Relaxed structures: TiMoN

In TiMoN, one N atom in 10 was replaced by C, O or S. All runs used one cell of 30 atoms, in which the atoms and the lattice relaxed.

TiMoN (C2/c), relaxed in PBEsol:
{"group": "C2/c", "cell": {"a": 5.931, "b": 8.044, "c": 4.137, "beta": 134.21}, "sites": [["Mo", "4e", 0, 0.3837, 0.75], ["N", "4e", 0, 0.1241, 0.75], ["Ti", "4e", 0, 0.1227, 0.25]]}

C substituting for N in TiMoN (C2/c), 1 in 10, relaxed in PBEsol:
30
Lattice="6.2116 -2.1216 -4.0589 -6.2116 2.1216 -4.0589 2.0696 6.3624 -4.0589" pbc="T T T"
Ti 0.004 3.191 -9.154
Mo 2.072 5.327 -9.154
N -2.083 7.422 -9.151
N 2.072 3.178 -9.147
Ti 0 1.06 -7.091
N 2.077 1.058 -7.098
Ti 4.148 1.062 -7.082
Mo -2.076 3.184 -7.062
Mo 2.075 3.18 -7.07
Mo 6.206 3.182 -7.07
N -2.071 5.302 -7.087
Ti -0.002 5.302 -7.063
N 2.065 5.302 -7.075
Ti 4.133 5.3 -7.082
Mo -2.066 7.421 -7.062
Mo 4.128 -1.057 -5.12
Ti -2.103 1.058 -5.12
C 0 1.06 -5.071
Ti 2.103 1.063 -5.12
N 4.152 1.061 -5.092
Mo -4.128 3.178 -5.12
Mo -0.003 3.156 -5.095
Mo 4.14 3.181 -5.116
Ti -2.071 5.302 -5.103
N -0.002 5.305 -5.088
Ti 2.065 5.293 -5.095
N 4.135 -1.059 -3.039
Mo 0 1.06 -3.006
N 0.004 3.181 -3.016
Ti 2.071 3.181 -3.004

O substituting for N in TiMoN (C2/c), 1 in 10, relaxed in PBEsol:
30
Lattice="6.2297 -2.1319 -3.9761 -6.2297 2.1319 -3.9761 2.0756 6.393 -3.9761" pbc="T T T"
Mo 2.076 5.272 -9.089
Ti -0.009 3.187 -8.947
N 2.074 3.2 -8.95
N -2.068 7.46 -8.945
Ti 0 1.066 -7.008
Ti 4.15 1.062 -6.959
N -2.077 5.328 -6.961
Ti 0.002 5.33 -6.979
N 2.08 5.345 -6.985
Ti 4.155 5.331 -6.959
N 2.071 1.073 -6.939
Mo -2.072 3.194 -6.85
Mo -2.082 7.463 -6.85
Mo 2.075 3.203 -6.843
Mo 6.23 3.19 -6.843
Mo 4.15 -1.073 -5.058
Mo -4.15 3.204 -5.058
Mo 4.152 3.196 -5.073
Mo 0 3.252 -5.113
O 0 1.066 -4.965
N 4.143 1.064 -4.969
Ti -2.077 5.328 -4.971
N 0.001 5.325 -4.974
Ti 2.085 5.337 -4.971
Ti -2.08 1.063 -4.95
Ti 2.08 1.068 -4.95
N 4.158 -1.074 -2.963
N -0.005 3.179 -3.009
Ti 2.074 3.194 -3.003
Mo 0 1.066 -2.789

S substituting for N in TiMoN (C2/c), 1 in 10, relaxed in PBEsol:
30
Lattice="6.3001 -2.1505 -4.0199 -6.3001 2.1505 -4.0199 2.1003 6.4524 -4.0199" pbc="T T T"
Mo 2.101 5.255 -9.252
N -2.15 7.518 -9.066
Ti 0.007 3.239 -9.015
N 2.115 3.19 -9.05
Ti 0 1.075 -7.169
N 2.122 1.081 -7.03
Ti 4.24 1.062 -7.041
Mo -2.1 3.233 -6.966
N -2.1 5.377 -7.046
Ti 0.013 5.387 -7.042
N 2.098 5.403 -7.047
Ti 4.161 5.39 -7.041
Mo -2.1 7.521 -6.966
Mo 2.12 3.247 -6.939
Mo 6.281 3.205 -6.94
Mo -0.001 3.348 -5.232
Mo 4.152 -1.084 -5.074
Ti -2.246 1.053 -5.077
Ti 2.246 1.098 -5.077
Mo -4.152 3.234 -5.074
Mo 4.2 3.226 -5.114
Ti -2.1 5.377 -5.063
N 4.25 1.085 -5.046
N -0.015 5.414 -5.03
Ti 2.093 5.364 -4.995
S 0 1.075 -4.862
N 4.178 -1.081 -3.011
N 0.003 3.201 -3.027
Ti 2.088 3.217 -3.022
Mo 0 1.075 -2.584
